Relaxed structures: VWO5

In VWO5, every V atom was replaced by Ti, Ru or Ta. Each began in the structure of VWO5, and the atoms and the lattice relaxed within its symmetry.

VWO5 (C2/c), relaxed in PBEsol:
{"group": "C2/c", "cell": {"a": 7.506, "b": 8.187, "c": 7.404, "beta": 117.0}, "sites": [["O", "4e", 0, 0.0504, 0.25], ["O", "8f", 0.0259, 0.2299, 0.5782], ["O", "8f", 0.2133, 0.4744, 0.872], ["V", "4e", 0, 0.3568, 0.75], ["W", "4a", 0, 0, 0]]}

TaWO5 (C2/c), held on the lattice of VWO5, relaxed in PBEsol:
{"group": "C2/c", "cell": {"a": 7.503, "b": 8.191, "c": 7.403, "beta": 116.98}, "sites": [["O", "4e", 0, 0.0368, 0.25], ["O", "8f", 0.0067, 0.2375, 0.9584], ["O", "8f", 0.2135, 0.4944, 0.3598], ["Ta", "4e", 0, 0.3658, 0.75], ["W", "4a", 0, 0, 0]]}
